Relaxed structures: Ta2Nb2C3Si

A uniaxial stress strained Ta2Nb2C3Si along [0001]. Positive strain is tensile. The atoms and the rest of the lattice relaxed, so that the only stress is the imposed one.

Ta2Nb2C3Si (R3m), -1.5% uniaxial strain along [0001], relaxed in LDA (VASP):
{"group": "R3m", "cell": {"a": 3.12, "c": 34.853}, "sites": [["C", "3a", 0, 0, 0.1155], ["C", "3a", 0, 0, 0.3748], ["C", "3a", 0, 0, 0.6348], ["Nb", "3a", 0, 0, 0.4815], ["Nb", "3a", 0, 0, 0.7457], ["Si", "3a", 0, 0, 0.8752], ["Ta", "3a", 0, 0, 0.0044], ["Ta", "3a", 0, 0, 0.2681]]}

Ta2Nb2C3Si (R3m), -0.75% uniaxial strain along [0001], relaxed in LDA (VASP):
{"group": "R3m", "cell": {"a": 3.112, "c": 35.118}, "sites": [["C", "3a", 0, 0, 0.1153], ["C", "3a", 0, 0, 0.3748], ["C", "3a", 0, 0, 0.635], ["Nb", "3a", 0, 0, 0.4813], ["Nb", "3a", 0, 0, 0.7456], ["Si", "3a", 0, 0, 0.8752], ["Ta", "3a", 0, 0, 0.0045], ["Ta", "3a", 0, 0, 0.2684]]}

Ta2Nb2C3Si (R3m), +0.75% uniaxial strain along [0001], relaxed in LDA (VASP):
{"group": "R3m", "cell": {"a": 3.098, "c": 35.649}, "sites": [["C", "3a", 0, 0, 0.3647], ["C", "3a", 0, 0, 0.6253], ["C", "3a", 0, 0, 0.8851], ["Nb", "3a", 0, 0, 0.2545], ["Nb", "3a", 0, 0, 0.5192], ["Si", "3a", 0, 0, 0.1247], ["Ta", "3a", 0, 0, 0.7312], ["Ta", "3a", 0, 0, 0.9954]]}

Ta2Nb2C3Si (R3m), +1.5% uniaxial strain along [0001], relaxed in LDA (VASP):
{"group": "R3m", "cell": {"a": 3.092, "c": 35.914}, "sites": [["C", "3a", 0, 0, 0.3645], ["C", "3a", 0, 0, 0.6253], ["C", "3a", 0, 0, 0.8852], ["Nb", "3a", 0, 0, 0.2546], ["Nb", "3a", 0, 0, 0.5194], ["Si", "3a", 0, 0, 0.1247], ["Ta", "3a", 0, 0, 0.731], ["Ta", "3a", 0, 0, 0.9953]]}

Ta2Nb2C3Si (R3m), +1.5% uniaxial strain along [0001], other dimensions held, relaxed in LDA (VASP):
{"group": "R3m", "cell": {"a": 3.105, "c": 35.914}, "sites": [["C", "3a", 0, 0, 0.1147], ["C", "3a", 0, 0, 0.3747], ["C", "3a", 0, 0, 0.6356], ["Nb", "3a", 0, 0, 0.4805], ["Nb", "3a", 0, 0, 0.7454], ["Si", "3a", 0, 0, 0.8754], ["Ta", "3a", 0, 0, 0.0047], ["Ta", "3a", 0, 0, 0.2691]]}
